Relaxed structures: TaNbN2

One point defect at a time was put into TaNbN2: N vacancy; Ta-on-Nb antisite. The perfect cell has 36 atoms. Its lattice was held, and the atoms relaxed.

A neutral N vacancy in TaNbN2 (P-6m2), 36-atom cell, relaxed in PBEsol (VASP):
{"group": "R3m", "cell": {"a": 8.856, "c": 16.608}, "sites": [["N", "3a", 0, 0, 0.0816], ["N", "3a", 0, 0, 0.249], ["N", "3a", 0, 0, 0.417], ["N", "3a", 0, 0, 0.5835], ["N", "3a", 0, 0, 0.752], ["N", "18c", 0.0007, 0.3347, 0.4172], ["N", "18c", 0.0034, 0.3336, 0.2497], ["Nb", "9b", 0.1082, 0.5541, 0.6644], ["Nb", "9b", 0.1107, 0.5553, 0.3337], ["Nb", "9b", 0.1107, 0.5554, 0.0002], ["Ta", "9b", 0.2213, 0.4427, 0.502], ["Ta", "9b", 0.222, 0.444, 0.833], ["Ta", "9b", 0.2221, 0.4441, 0.1664]]}

A neutral Ta-on-Nb antisite in TaNbN2 (P-6m2), 36-atom cell, relaxed in PBEsol (VASP):
{"group": "R3m", "cell": {"a": 8.856, "c": 16.608}, "sites": [["N", "9b", 0.2206, 0.1103, 0.8612], ["N", "9b", 0.2206, 0.1103, 0.6942], ["N", "9b", 0.222, 0.111, 0.3608], ["N", "9b", 0.222, 0.111, 0.195], ["N", "9b", 0.2221, 0.1111, 0.0274], ["N", "9b", 0.2222, 0.1111, 0.5281], ["Nb", "3a", 0, 0, 0.1112], ["Nb", "3a", 0, 0, 0.4445], ["Nb", "18c", 0.0001, 0.3329, 0.1111], ["Ta", "3a", 0, 0, 0.7777], ["Ta", "9b", 0.1107, 0.5554, 0.2774], ["Ta", "9b", 0.1108, 0.5554, 0.9445], ["Ta", "9b", 0.1108, 0.5554, 0.6113]]}
